La6RhTe2 (P-62m)

The starting structure is a calculated one from the Alexandria database (agm002180879).

We optimised the atoms and lattice with plane-wave r2SCAN in VASP, keeping the symmetry. We then ran the hybrid HSE06 (VASP) on the result. For comparison we relaxed it with PBEsol (VASP) and the machine-learned potential PET-OMat-S.

Computing times, on virtual CPUs of a shared Intel Xeon server
Method | k-points | One run
r2SCAN (VASP) | 4×4×8 | not given
PBEsol (VASP) | 4×4×8 | not given
mBEEF (VASP) | 4×4×8 | not given
HSE06 (VASP) | 4×4×8 | not given
PET-OMat-S | n/a | under 1 s on 1 CPU
PBEsol+DMFT (w2dynamics) | 8×4×4 | 6.1 min on 8 CPUs
One run is the wall time to compute the 9-atom cell from scratch, at fixed geometry with those k-points, plus any analysis of its bands, orbitals and charges, which differs between methods. HSE06 (VASP) takes its exact exchange from every second k-point along each axis. DMFT's k-points and times are for primitive cells, which can have fewer atoms, and one run covers its bands and all the iterations of its loop.

HSE06 tends to make a metal's bands too wide and its moments too large, so a GGA is often nearer to measurement. The density of states is a broadened average over interpolated bands, and can be 20% or more from the value at the Fermi level itself. The k-mesh alone can make changes of about 3% in the density of states, so its trend here is hardly resolved.

The crystal is hexagonal (P-62m). Its primitive cell in fractional coordinates:
a, b, c = 8.867, 8.867, 4.078 Å; α, β, γ = 90°, 90°, 120°
Rh 0 0 0
Te 0.3333 0.6667 0.5
Te 0.6667 0.3333 0.5
La 0.4142 0 0
La 0.5858 0.5858 0
La 0 0.4142 0
La 0.7605 0 0.5
La 0.2395 0.2395 0.5
La 0 0.7605 0.5

Formation energy (eV/atom): r2SCAN gives −1.016, PBEsol gives −0.915, PET-OMat-S gives −0.881
Bulk modulus (GPa): PET-OMat-S gives 44
Density of states within 0.4 eV of E_F (states/eV per atom): r2SCAN gives 0.98, PBEsol gives 0.97, HSE06 gives 0.76

PBEsol in the program GPAW has no result, as it didn't converge within the allowed steps.

At 0 K, PET-OMat-S finds no imaginary vibration in a supercell of 18 atoms.